Relaxed structures: GeSb2Se2Te2

Biaxial strain was applied to GeSb2Se2Te2 in the (0001) plane. Positive strain is tensile. Indices refer to the conventional cell of the ordered crystal (R-3m). The atoms and the rest of the lattice relaxed, so that the only stress is the imposed one.

GeSb2Se2Te2 (R-3m), -3% biaxial strain in the (0001) plane, relaxed in r2SCAN (VASP):
{"group": "R-3m", "cell": {"a": 4.029, "c": 39.715}, "sites": [["Ge", "3a", 0, 0, 0], ["Sb", "6c", 0, 0, 0.1369], ["Se", "6c", 0, 0, 0.2957], ["Te", "6c", 0, 0, 0.4241]]}

GeSb2Se2Te2 (R-3m), -3% biaxial strain in the (0001) plane, relaxed in PBEsol (VASP):
{"group": "R-3m", "cell": {"a": 3.977, "c": 39.37}, "sites": [["Ge", "3a", 0, 0, 0], ["Sb", "6c", 0, 0, 0.1375], ["Se", "6c", 0, 0, 0.2955], ["Te", "6c", 0, 0, 0.4235]]}

GeSb2Se2Te2 (R-3m), -3% biaxial strain in the (0001) plane, relaxed in LDA (CP2K):
{"group": "R-3m", "cell": {"a": 3.969, "c": 39.173}, "sites": [["Ge", "3a", 0, 0, 0], ["Sb", "6c", 0, 0, 0.1374], ["Se", "6c", 0, 0, 0.2958], ["Te", "6c", 0, 0, 0.4235]]}

GeSb2Se2Te2 (R-3m), -1.5% biaxial strain in the (0001) plane, relaxed in r2SCAN (VASP):
{"group": "R-3m", "cell": {"a": 4.092, "c": 38.978}, "sites": [["Ge", "3a", 0, 0, 0], ["Sb", "6c", 0, 0, 0.137], ["Se", "6c", 0, 0, 0.2953], ["Te", "6c", 0, 0, 0.4243]]}

GeSb2Se2Te2 (R-3m), -1.5% biaxial strain in the (0001) plane, relaxed in PBEsol (VASP):
{"group": "R-3m", "cell": {"a": 4.039, "c": 38.644}, "sites": [["Ge", "3a", 0, 0, 0], ["Sb", "6c", 0, 0, 0.1375], ["Se", "6c", 0, 0, 0.2951], ["Te", "6c", 0, 0, 0.4235]]}

GeSb2Se2Te2 (R-3m), -1.5% biaxial strain in the (0001) plane, relaxed in LDA (CP2K):
{"group": "R-3m", "cell": {"a": 4.031, "c": 38.455}, "sites": [["Ge", "3a", 0, 0, 0], ["Sb", "6c", 0, 0, 0.1373], ["Se", "6c", 0, 0, 0.2955], ["Te", "6c", 0, 0, 0.4235]]}

GeSb2Se2Te2 (R-3m), +1.5% biaxial strain in the (0001) plane, relaxed in r2SCAN (VASP):
{"group": "R-3m", "cell": {"a": 4.216, "c": 37.77}, "sites": [["Ge", "3a", 0, 0, 0], ["Sb", "6c", 0, 0, 0.1372], ["Se", "6c", 0, 0, 0.2948], ["Te", "6c", 0, 0, 0.4246]]}

GeSb2Se2Te2 (R-3m), +1.5% biaxial strain in the (0001) plane, relaxed in PBEsol (VASP):
{"group": "R-3m", "cell": {"a": 4.162, "c": 37.37}, "sites": [["Ge", "3a", 0, 0, 0], ["Sb", "6c", 0, 0, 0.1375], ["Se", "6c", 0, 0, 0.2947], ["Te", "6c", 0, 0, 0.4237]]}

GeSb2Se2Te2 (R-3m), +1.5% biaxial strain in the (0001) plane, relaxed in LDA (CP2K):
{"group": "R-3m", "cell": {"a": 4.153, "c": 37.149}, "sites": [["Ge", "3a", 0, 0, 0], ["Sb", "6c", 0, 0, 0.1376], ["Se", "6c", 0, 0, 0.2951], ["Te", "6c", 0, 0, 0.4238]]}

GeSb2Se2Te2 (R-3m), +3% biaxial strain in the (0001) plane, relaxed in r2SCAN (VASP):
{"group": "R-3m", "cell": {"a": 4.279, "c": 37.123}, "sites": [["Ge", "3a", 0, 0, 0], ["Sb", "6c", 0, 0, 0.1376], ["Se", "6c", 0, 0, 0.2947], ["Te", "6c", 0, 0, 0.425]]}

GeSb2Se2Te2 (R-3m), +3% biaxial strain in the (0001) plane, relaxed in PBEsol (VASP):
{"group": "R-3m", "cell": {"a": 4.223, "c": 36.722}, "sites": [["Ge", "3a", 0, 0, 0], ["Sb", "6c", 0, 0, 0.1377], ["Se", "6c", 0, 0, 0.2946], ["Te", "6c", 0, 0, 0.424]]}

GeSb2Se2Te2 (R-3m), +3% biaxial strain in the (0001) plane, relaxed in LDA (CP2K):
{"group": "R-3m", "cell": {"a": 4.215, "c": 36.476}, "sites": [["Ge", "3a", 0, 0, 0], ["Sb", "6c", 0, 0, 0.1379], ["Se", "6c", 0, 0, 0.295], ["Te", "6c", 0, 0, 0.424]]}

GeSb2Se2Te2 (R-3m), +3% biaxial strain in the (0001) plane, other dimensions held, relaxed in r2SCAN (VASP):
{"group": "R-3m", "cell": {"a": 4.279, "c": 38.339}, "sites": [["Ge", "3a", 0, 0, 0], ["Sb", "6c", 0, 0, 0.1359], ["Se", "6c", 0, 0, 0.2948], ["Te", "6c", 0, 0, 0.4244]]}

GeSb2Se2Te2 (R-3m), +3% biaxial strain in the (0001) plane, other dimensions held, relaxed in PBEsol (VASP):
{"group": "R-3m", "cell": {"a": 4.223, "c": 37.96}, "sites": [["Ge", "3a", 0, 0, 0], ["Sb", "6c", 0, 0, 0.1366], ["Se", "6c", 0, 0, 0.2946], ["Te", "6c", 0, 0, 0.4239]]}

GeSb2Se2Te2 (R-3m), +3% biaxial strain in the (0001) plane, other dimensions held, relaxed in LDA (CP2K):
{"group": "R-3m", "cell": {"a": 4.215, "c": 37.786}, "sites": [["Ge", "3a", 0, 0, 0], ["Sb", "6c", 0, 0, 0.1365], ["Se", "6c", 0, 0, 0.295], ["Te", "6c", 0, 0, 0.4238]]}
